Cs2TlInBr4 (P2/m)

This crystal was derived from K2TlInBr4 (P2/m) by replacing K by Cs.

We optimised the atoms and lattice with plane-wave r2SCAN in our DFT code, keeping the symmetry. We then ran G0W0@r2SCAN (VASP) on the result. For comparison we relaxed it with PBEsol (our DFT code).

Computing times, on virtual CPUs of a shared Intel Xeon server
Method | k-points | One run
r2SCAN (our DFT code) | 4×6×4 | 2.6 min on 1 CPU
PBEsol (our DFT code) | 4×6×4 | 91 s on 1 CPU
r2SCAN+SOC (our DFT code) | 4×6×4 | 2 min on 2 CPUs
mTASK (VASP) | 4×6×4 | not given
HISS+SOC (our DFT code) | 2×3×2 | 4.5 min on 2 CPUs
HSE06 (VASP) | 2×3×2 | not given
G0W0@r2SCAN (VASP) | 2×4×2 | not given
evGW@r2SCAN (VASP) | 2×2×2 | not given
G0W0+BSE (VASP) | 3×5×3 | not given
One run is the wall time to compute the 8-atom cell from scratch, at fixed geometry with those k-points, plus any analysis of its bands, orbitals and charges, which differs between methods. The time of a method with +BSE in its name includes its semilocal bands and screening, but not the run whose gap it borrows.

The G0W0@r2SCAN gap is rough, as its basis and k-mesh aren't fully converged. Spin-orbit coupling is left out of the properties listed below, though the crystal holds Tl. The formation energy's elemental references include the Br2 molecule.

The crystal is monoclinic (P2/m). Its primitive cell in POSCAR format:
Cs2TlInBr4
1.0
8.572 0 -0.0007
0 4.9504 0
-2.8581 0 8.0219
Cs Br In Tl
2 4 1 1
Direct
0 0 0
0.5 0.5 0
0.2425 0 0.7255
0.7575 0 0.2745
0.259 0.5 0.2751
0.741 0.5 0.7249
0.5 0 0.5
0 0.5 0.5

Property | Method and value
Band gap (eV) | r2SCAN gives 2.94, G0W0@r2SCAN gives 4.45, PBEsol gives 2.41
Formation energy (eV/atom) | r2SCAN gives −1.511, PBEsol gives −1.331
Volume per atom (Å³) | r2SCAN gives 42.55, PBEsol gives 40.30
Bulk modulus (GPa) | PBEsol gives 17
Harmonic-mean electron mass (m_e) | r2SCAN gives 0.477, PBEsol gives 0.435
Mean electronic permittivity | r2SCAN gives 3.31, PBEsol gives 3.69

In r2SCAN the gap is indirect; the valence edge is mainly Br p and In s; the conduction edge is mainly In p and Tl p. evGW@r2SCAN tends to overestimate gaps. The self-consistent evGW@r2SCAN in the program VASP gives a band gap of 4.89 eV. Excitons were added by the Bethe-Salpeter equation (G0W0+BSE, in VASP), on r2SCAN bands moved rigidly to the gap of G0W0@r2SCAN. The equation's k-mesh and limited bands can put its refractive index 5% off, or 10% near the absorption edge. Too narrow a borrowed gap puts the excitons too low by as much, and an index too high. In G0W0+BSE, the mean refractive index at 589 nm is 1.96.

At 0 K, r2SCAN finds a vibration that is very soft or unstable.